Crystal record: Zr2Mg3Ge (Pmm2)

This crystal was derived from Zr2Zn3Ga (Pmm2) by replacing Ga by Ge, then replacing Zn by Mg.

How was it computed?
The geometry is from r2SCAN (500 eV cutoff) under symmetry constraints. Values from the hybrid HSE12s, PBEsol and the machine-learned potential MACE-MPA-0 follow a separate relaxation.

Computing times, on virtual CPUs of a shared Intel Xeon server
Method | k-points | One run
r2SCAN | 11×8×5 | 3.3 min on 2 CPUs
PBEsol | 11×8×5 | 4.9 min on 1 CPU
HSE12s | 9×7×4 | 3.9 min on 4 CPUs
MACE-MPA-0 | n/a | under 1 s on 1 CPU
One run is the wall time to compute the 6-atom cell from scratch, at fixed geometry with those k-points, plus any analysis of its bands, orbitals and charges, which differs between methods.

A machine-learned potential finds that this structure, once disturbed, distorts and gains at least 6 meV per atom. HSE12s tends to make a metal's bands too wide and its moments too large, so a GGA is often nearer to measurement. HSE12s is a refit of the screened hybrid HSE06, with more exact exchange of half the range. The density of states is a broadened average over interpolated bands, and can be 20% or more from the value at the Fermi level itself.

Where are the atoms?
The crystal is orthorhombic (Pmm2). Its primitive cell in extended XYZ format, in Å:
6
Lattice="3.2285 0 0 0 4.6852 0 0 0 8.137" pbc="T T T"
Mg 1.614 0 2.725
Mg 1.614 0 5.444
Mg 1.614 2.343 6.779
Ge 1.614 2.343 1.31
Zr 0 0 0.197
Zr 0 2.343 3.819

What is known of its stability?
At 0 K, r2SCAN finds no imaginary vibration at the zone centre, though PBEsol finds it unstable, with imaginary vibration at the zone centre (down to 29i cm⁻¹).

What does the calculation predict?
Property | Method and value
Formation energy (eV/atom) | r2SCAN gives −0.119, PBEsol gives −0.110, MACE-MPA-0 gives −0.048
Volume per atom (Å³) | r2SCAN gives 20.51, HSE12s gives 20.39, PBEsol gives 20.07, MACE-MPA-0 gives 20.73
Density of states at E_F (states/eV per atom) | r2SCAN gives 0.56, HSE12s gives 0.45, PBEsol gives 0.63
Highest phonon at Γ (cm⁻¹) | r2SCAN gives 363, PBEsol gives 358, MACE-MPA-0 gives 314

It has no band gap in r2SCAN, and the states at the Fermi level are mainly Zr d. It has none in HSE12s either.